Relaxed structures: LuGa2AlO6

Biaxial strain was applied to LuGa2AlO6 in the (001) plane. Positive strain is tensile. Indices refer to the conventional cell of the ordered crystal (Cm). The atoms and the rest of the lattice relaxed, so that the only stress is the imposed one.

LuGa2AlO6 (Cm), relaxed in PBE (Quantum ESPRESSO):
{"group": "Cm", "cell": {"a": 12.723, "b": 3.158, "c": 5.96, "beta": 102.83}, "sites": [["Al", "2a", 0.4117, 0.5, 0.2087], ["Ga", "2a", 0.097, 0, 0.799], ["Ga", "2a", 0.1498, 0.5, 0.3086], ["Lu", "2a", 0.3463, 0, 0.6818], ["O", "2a", 0.0184, 0.5, 0.7525], ["O", "2a", 0.1552, 0, 0.1139], ["O", "2a", 0.1671, 0, 0.5518], ["O", "2a", 0.3257, 0.5, 0.4112], ["O", "2a", 0.3422, 0.5, 0.9171], ["O", "2a", 0.4865, 0, 0.2553]]}

LuGa2AlO6 (Cm), -3% biaxial strain in the (001) plane, relaxed in PBE (Quantum ESPRESSO):
{"group": "Cm", "cell": {"a": 12.342, "b": 3.063, "c": 6.071, "beta": 102.83}, "sites": [["Al", "2a", 0.0943, 0, 0.7993], ["Ga", "2a", 0.3501, 0, 0.6883], ["Ga", "2a", 0.3936, 0.5, 0.1911], ["Lu", "2a", 0.1522, 0.5, 0.3201], ["O", "2a", 0.0159, 0.5, 0.753], ["O", "2a", 0.1673, 0, 0.0861], ["O", "2a", 0.174, 0, 0.5866], ["O", "2a", 0.3348, 0.5, 0.4521], ["O", "2a", 0.3396, 0.5, 0.8818], ["O", "2a", 0.4783, 0, 0.2414]]}

LuGa2AlO6 (Cm), -1.5% biaxial strain in the (001) plane, relaxed in PBE (Quantum ESPRESSO):
{"group": "Cm", "cell": {"a": 12.532, "b": 3.111, "c": 6.01, "beta": 102.72}, "sites": [["Al", "2a", 0.4094, 0.5, 0.2055], ["Ga", "2a", 0.1008, 0, 0.8031], ["Ga", "2a", 0.1504, 0.5, 0.3097], ["Lu", "2a", 0.3466, 0, 0.6815], ["O", "2a", 0.0195, 0.5, 0.7546], ["O", "2a", 0.1576, 0, 0.115], ["O", "2a", 0.1662, 0, 0.5498], ["O", "2a", 0.3255, 0.5, 0.412], ["O", "2a", 0.3382, 0.5, 0.9166], ["O", "2a", 0.4858, 0, 0.2523]]}

LuGa2AlO6 (Cm), +1.5% biaxial strain in the (001) plane, relaxed in PBE (Quantum ESPRESSO):
{"group": "Cm", "cell": {"a": 12.914, "b": 3.205, "c": 5.918, "beta": 103.09}, "sites": [["Al", "2a", 0.4133, 0.5, 0.2106], ["Ga", "2a", 0.0942, 0, 0.7962], ["Ga", "2a", 0.148, 0.5, 0.3081], ["Lu", "2a", 0.3464, 0, 0.6808], ["O", "2a", 0.0181, 0.5, 0.7515], ["O", "2a", 0.1529, 0, 0.1143], ["O", "2a", 0.1679, 0, 0.5543], ["O", "2a", 0.3268, 0.5, 0.4108], ["O", "2a", 0.3456, 0.5, 0.9163], ["O", "2a", 0.4867, 0, 0.2571]]}

LuGa2AlO6 (Cm), +3% biaxial strain in the (001) plane, relaxed in PBE (Quantum ESPRESSO):
{"group": "Cm", "cell": {"a": 13.105, "b": 3.253, "c": 5.886, "beta": 103.48}, "sites": [["Al", "2a", 0.4143, 0.5, 0.2111], ["Ga", "2a", 0.0924, 0, 0.7946], ["Ga", "2a", 0.1445, 0.5, 0.3079], ["Lu", "2a", 0.347, 0, 0.6784], ["O", "2a", 0.0185, 0.5, 0.7515], ["O", "2a", 0.1506, 0, 0.1163], ["O", "2a", 0.1683, 0, 0.5571], ["O", "2a", 0.3294, 0.5, 0.4115], ["O", "2a", 0.3485, 0.5, 0.9141], ["O", "2a", 0.4866, 0, 0.2574]]}

LuGa2AlO6 (Cm), +3% biaxial strain in the (001) plane, other dimensions held, relaxed in PBE (Quantum ESPRESSO):
{"group": "Cm", "cell": {"a": 13.105, "b": 3.253, "c": 5.968, "beta": 103.2}, "sites": [["Al", "2a", 0.4133, 0.5, 0.2089], ["Ga", "2a", 0.0934, 0, 0.7968], ["Ga", "2a", 0.1434, 0.5, 0.3084], ["Lu", "2a", 0.3474, 0, 0.6772], ["O", "2a", 0.0194, 0.5, 0.7521], ["O", "2a", 0.1495, 0, 0.1169], ["O", "2a", 0.1682, 0, 0.5571], ["O", "2a", 0.3301, 0.5, 0.4121], ["O", "2a", 0.3494, 0.5, 0.9135], ["O", "2a", 0.4858, 0, 0.2568]]}
